Crystal record: K4Ta3NbO12 (Im-3m)

The starting structure is a calculated one from the Alexandria database (agm004703991).

The geometry is from HSE06 (VASP, 520 eV cutoff) under symmetry constraints. Values from r2SCAN (VASP) and the machine-learned potential MACE-MPA-0 follow a separate relaxation.

Computing times, on virtual CPUs of a shared AMD EPYC server
Method | k-points | One run
HSE06 (VASP) | 2×2×2 | 12 min on 16 CPUs
r2SCAN (VASP) | 4×4×4 | 4.4 min on 2 CPUs
r2SCAN+rVV10 (VASP) | 4×4×4 | 11 min on 2 CPUs
r2SCAN-L (VASP) | 4×4×4 | 4.9 min on 2 CPUs
HSE12 (VASP) | 2×2×2 | 6.7 min on 12 CPUs
MACE-MPA-0 | n/a | under 1 s on 1 CPU
One run is the wall time to compute the 20-atom cell from scratch, at fixed geometry with those k-points, plus any analysis of its bands, orbitals and charges, which differs between methods. Semilocal runs correct the energies, forces and stresses of HSE06 (VASP) for a coarse k-mesh, and a single run's time leaves them out.

The HSE06 k-mesh is coarse, which can put its gap about 0.1 eV off.

The crystal is cubic (Im-3m). Its primitive cell in POSCAR format:
K4Ta3NbO12
1.0
-5.637 -3.2545 2.3013
5.637 -3.2545 2.3013
0 6.509 2.3013
O K Nb Ta
12 4 1 3
Direct
0.5 0.75 0.25
0.5 0.25 0.75
0.75 0.5 0.25
0.25 0.5 0.75
0.25 0.75 0.5
0.75 0.25 0.5
0 0.2496 0.2496
0 0.7504 0.7504
0.2496 0 0.2496
0.7504 0 0.7504
0.2496 0.2496 0
0.7504 0.7504 0
0.5 0.5 0.5
0.5 0 0
0 0 0.5
0 0.5 0
0 0 0
0 0.5 0.5
0.5 0 0.5
0.5 0.5 0

Band gap (eV): HSE06 gives 3.31, r2SCAN gives 2.38
Formation energy (eV/atom): HSE06 gives −2.736, r2SCAN gives −2.920, MACE-MPA-0 gives −2.760
Volume per atom (Å³): HSE06 gives 12.67, r2SCAN gives 12.76, MACE-MPA-0 gives 13.15
Bulk modulus (GPa): MACE-MPA-0 gives 171
Harmonic-mean electron mass (m_e): r2SCAN gives 0.423

In HSE06 the gap is nearly direct; the valence edge is mainly O p; the conduction edge is mainly Ta d and Nb d.

A sample of this composition has been made, with a cell that fits Pm-3m (quoted by Zhang et al., 2025).

At 0 K, MACE-MPA-0 finds it unstable, with imaginary vibration at the zone centre (down to 109i cm⁻¹).